Crystal record: CuLi2F3 (I4/mmm)

This crystal was derived from NaLi2F3 (I4/mmm; itself made from LiF by substitution) by replacing Na by Cu.

How was it computed?
The geometry is from PBE (VASP, 520 eV cutoff) under symmetry constraints. Values from the machine-learned potential PET-MAD-S 1.6 follow a separate relaxation.

Computing times, on virtual CPUs of a shared server
Method | k-points | One run
PBE (VASP) | 12×12×12 | 3.7 min on 2 CPUs
PET-MAD-S 1.6 | n/a | under 1 s on 1 CPU
One run is the wall time to compute the 6-atom cell from scratch, at fixed geometry with those k-points, plus any analysis of its bands, orbitals and charges, which differs between methods.

A machine-learned potential finds that this structure, once disturbed, distorts and gains at least 71 meV per atom. The density of states is a broadened average over interpolated bands, and can be 20% or more from the value at the Fermi level itself.

What does the calculation predict?
Method | Formation energy (eV/atom) | Volume per atom (Å³) | Bulk modulus (GPa) | Density of states at E_F (states/eV per atom)
PBE | −2.171 | 10.43 | n/a | 0.13
PET-MAD-S 1.6 | −2.396 | 9.61 | 79 | n/a

It has no band gap in PBE, and the states at the Fermi level are mainly Cu d. Local-orbital PBEsol in the program SIESTA has no result, as it relaxes the crystal to another structure.

What is known of its stability?
At 0 K, PET-MAD-S 1.6 finds it unstable, with imaginary vibration at the zone centre (down to 84i cm⁻¹).

Where are the atoms?
data_CuLi2F3
_symmetry_space_group_name_H-M 'I4/mmm'
_symmetry_Int_Tables_number 139
_cell_length_a 2.986
_cell_length_b 2.986
_cell_length_c 14.044
_cell_angle_alpha 90
_cell_angle_beta 90
_cell_angle_gamma 90
loop_
_atom_site_label
_atom_site_fract_x
_atom_site_fract_y
_atom_site_fract_z
Li1 0 0 0.3199
F1 0 0 0.5
F2 0 0 0.1798
Cu1 0 0 0